Relaxed structures: Cd3Hg3S2Te4

In Cd3Hg3S2Te4, one Te atom in 8 (site 3 of 4) was replaced by P, Cl or Sb. All runs used one cell of 24 atoms, in which the atoms and the lattice relaxed.

P substituting for Te (site 3 of 4) in Cd3Hg3S2Te4 (Pm), 1 in 8, relaxed in r2SCAN (VASP):
24
Lattice="-7.6757 4.4316 0.0077 7.6757 4.4316 -0.0077 0.011 -4.4316 -10.9613" pbc="T T T"
Cd -3.69 -2.031 -10.881
Hg -7.625 0 -10.9
Cd -3.69 2.031 -10.881
Hg -0.467 0 -10.85
Te 1.306 -2.117 -9.991
Te 1.306 2.117 -9.991
Te 5.108 0 -9.928
P -2.681 0 -9.827
Cd -2.527 0 -7.285
Hg -6.366 2.172 -7.181
Hg 1.31 2.259 -7.189
Cd -2.53 4.432 -7.078
S -1.272 2.208 -6.461
S 6.404 2.224 -6.468
S 2.598 0 -6.439
S 2.608 4.432 -6.401
Cd 2.578 0 -3.931
Hg -1.266 2.238 -3.921
Hg 6.41 2.194 -3.929
Cd 2.588 4.432 -3.878
Te 0.016 0 -2.787
Te 3.852 2.201 -2.755
Te -3.824 2.23 -2.747
Te 0.019 4.432 -2.72

P substituting for Te (site 3 of 4) in Cd3Hg3S2Te4 (Pm), 1 in 8, relaxed in PBEsol (GPAW):
24
Lattice="-7.5833 4.3843 0.0067 7.5833 4.3843 -0.0067 0.0095 -4.3843 -10.8493" pbc="T T T"
Cd -3.648 -2.006 -10.77
Hg -7.542 0 -10.802
Hg -0.411 0 -10.755
Cd -3.648 2.006 -10.77
Te 1.299 -2.101 -9.883
Te 1.299 2.101 -9.883
Te 5.032 0 -9.832
P -2.63 0 -9.734
Cd -2.511 0 -7.217
Hg -6.297 2.159 -7.088
Hg 1.286 2.225 -7.095
Cd -2.5 4.384 -7.019
S 2.567 0 -6.367
S -1.269 2.183 -6.404
S 6.315 2.202 -6.41
S 2.577 4.384 -6.334
Cd 2.557 0 -3.883
Hg -1.262 2.211 -3.88
Hg 6.321 2.174 -3.886
Cd 2.56 4.384 -3.839
Te 0.021 0 -2.764
Te -3.789 2.204 -2.707
Te 3.794 2.18 -2.714
Te 0.022 4.384 -2.701

Cl substituting for Te (site 3 of 4) in Cd3Hg3S2Te4 (Pm), 1 in 8, relaxed in r2SCAN (VASP):
24
Lattice="-7.7727 4.4987 0.0059 7.7727 4.4987 -0.0059 0.0085 -4.4987 -11.023" pbc="T T T"
Cd -3.939 2.237 -10.914
Cd 3.834 2.261 -10.92
Te 5.194 0 -9.96
Te 1.217 -2.308 -9.919
Cl -2.798 0 -9.906
Te 1.217 2.308 -9.919
Cd -2.579 4.499 -7.09
Cd -2.612 0 -7.044
Hg 1.372 2.227 -7.007
Hg -6.401 2.272 -7.001
S -1.359 2.223 -6.56
S 6.413 2.276 -6.566
S 2.668 0 -6.421
S 2.654 4.499 -6.421
Hg -1.378 2.201 -3.994
Hg 6.395 2.298 -4
Cd 2.665 0 -3.9
Cd 2.632 4.499 -3.878
Te 0.013 0 -2.963
Te -0.047 4.499 -3.001
Te 3.882 2.236 -2.728
Te -3.891 2.263 -2.722
Hg 0.537 4.499 -0.29
Hg -0.035 0 -0.191

Cl substituting for Te (site 3 of 4) in Cd3Hg3S2Te4 (Pm), 1 in 8, relaxed in PBEsol (GPAW):
24
Lattice="-7.6895 4.4439 0.0056 7.6895 4.4439 -0.0056 0.008 -4.4439 -10.907" pbc="T T T"
Cd -3.886 2.194 -10.817
Cd 3.803 2.249 -10.822
Te 5.118 0 -9.854
Te 1.224 -2.298 -9.813
Cl -2.751 0 -9.808
Te 1.224 2.298 -9.813
Cd -2.596 0 -6.966
Cd -2.563 4.444 -7.019
Hg -6.36 2.242 -6.936
Hg 1.329 2.202 -6.941
S -1.342 2.199 -6.498
S 6.348 2.245 -6.504
S 2.627 0 -6.359
S 2.611 4.444 -6.345
Hg 6.341 2.265 -3.951
Cd 2.639 0 -3.864
Hg -1.348 2.179 -3.945
Cd 2.608 4.444 -3.828
Te -0.034 4.444 -2.952
Te 0.028 0 -2.924
Te -3.845 2.238 -2.702
Te 3.844 2.206 -2.707
Hg 0.528 4.444 -0.257
Hg -0.065 0 -0.176

Sb substituting for Te (site 3 of 4) in Cd3Hg3S2Te4 (Pm), 1 in 8, relaxed in r2SCAN (VASP):
24
Lattice="-7.6638 4.4966 0.0358 7.6638 4.4966 -0.0358 0.051 -4.4966 -11.1118" pbc="T T T"
Hg -7.562 0 -11.025
Te 1.342 -2.177 -10.093
Te 1.342 2.177 -10.093
Te 5.16 0 -10.043
Sb -2.654 0 -9.942
Hg 1.31 2.27 -7.255
Cd -2.488 0 -7.165
Hg -6.353 2.227 -7.219
Cd -2.505 4.497 -7.128
S 2.603 0 -6.524
S 6.418 2.236 -6.517
S -1.245 2.26 -6.481
S 2.589 4.497 -6.516
Cd 2.565 0 -3.998
Hg 6.435 2.244 -3.952
Cd 2.601 4.497 -4.003
Hg -1.229 2.252 -3.916
Te 3.829 2.248 -2.886
Te 0.026 0 -2.801
Te -3.835 2.248 -2.85
Te 0.052 4.497 -2.822
Cd -3.758 2.257 -0.045
Hg -0.273 4.497 -0.024
Cd -3.758 6.736 -0.045

Sb substituting for Te (site 3 of 4) in Cd3Hg3S2Te4 (Pm), 1 in 8, relaxed in PBEsol (GPAW):
24
Lattice="-7.5728 4.4455 0.0338 7.5728 4.4455 -0.0338 0.048 -4.4455 -10.9987" pbc="T T T"
Hg -7.484 0 -10.929
Te 1.334 -2.162 -9.985
Te 1.334 2.162 -9.985
Sb -2.611 0 -9.852
Te 5.085 0 -9.943
Hg 1.294 2.236 -7.167
Cd -2.472 0 -7.105
Hg -6.279 2.209 -7.133
Cd -2.478 4.445 -7.069
S 6.332 2.213 -6.46
S 2.572 0 -6.447
S -1.241 2.233 -6.426
S 2.558 4.445 -6.446
Cd 2.565 4.445 -3.96
Cd 2.54 0 -3.946
Hg -1.226 2.229 -3.881
Hg 6.347 2.217 -3.915
Te 0.027 0 -2.778
Te -3.8 2.219 -2.812
Te 3.773 2.226 -2.845
Te 0.051 4.445 -2.791
Cd -3.714 2.234 -0.046
Hg -0.219 4.446 -0.019
Cd -3.714 6.657 -0.046
